Crystal record: Cd2Sn2S3Se (R-3m)

Cd2Sn2S3Se was modelled from Pb2Sn2S3Se (R-3m; itself made from Pb4S3Se by substitution) by replacing Pb by Cd.

VASP relaxed the cell in r2SCAN, with PBE PAW potentials (S, Se, Cd, Sn_d), a 500 eV cutoff, Gaussian smearing of 0.1 eV. That geometry also served for the hybrid HSE06 (VASP). A copy was also relaxed with PBEsol (VASP) and the machine-learned potential PET-OMAD-S.

Computing times, on virtual CPUs of a shared AMD EPYC server
Method | k-points | One run
r2SCAN (VASP) | 10×10×10 | 4.4 min on 8 CPUs
PBEsol (VASP) | 10×10×10 | 3.5 min on 4 CPUs
TASK (VASP) | 10×10×10 | 13 min on 6 CPUs
HSE06 (VASP) | 4×4×4 | 9.2 min on 16 CPUs
PET-OMAD-S | n/a | under 1 s on 1 CPU
One run is the wall time to compute the 8-atom cell from scratch, at fixed geometry with those k-points, plus any analysis of its bands, orbitals and charges, which differs between methods. Semilocal runs correct the energies, forces and stresses of HSE06 (VASP) for a coarse k-mesh, and a single run's time leaves them out.

A machine-learned potential finds that this structure, once disturbed, distorts and gains at least 23 meV per atom. The formation energy's elemental references include the S8 molecule. The HSE06 k-mesh is coarse, which can put its gap about 0.1 eV off.

The crystal is trigonal (R-3m). Its primitive cell in extended XYZ format, in Å:
8
Lattice="-2.0134 3.4872 0 2.0134 3.4872 0 -2.0134 -1.1624 -13.137" pbc="T T T"
S 0 2.325 -3.546
S -2.013 1.162 -6.568
S -2.013 3.487 -9.591
Se 0 0 0
Sn -2.013 1.162 -11.294
Sn 0 4.65 -1.843
Cd -2.013 3.487 -5.055
Cd 0 2.325 -8.082

Cd has 6 S at 2.77 Å; Sn has 3 S at 2.88 and 3 Se at 2.97 Å.

Property | Method and value
Band gap (eV) | r2SCAN gives 0.21, HSE06 gives 0.51, PBEsol gives 0.00
Formation energy (eV/atom) | r2SCAN gives −0.538, PBEsol gives −0.480, PET-OMAD-S gives −0.487
Volume per atom (Å³) | r2SCAN gives 23.06, PBEsol gives 22.33, PET-OMAD-S gives 22.19
Bulk modulus (GPa) | PET-OMAD-S gives 65

At 0 K, PET-OMAD-S finds no imaginary vibration in a supercell of 32 atoms.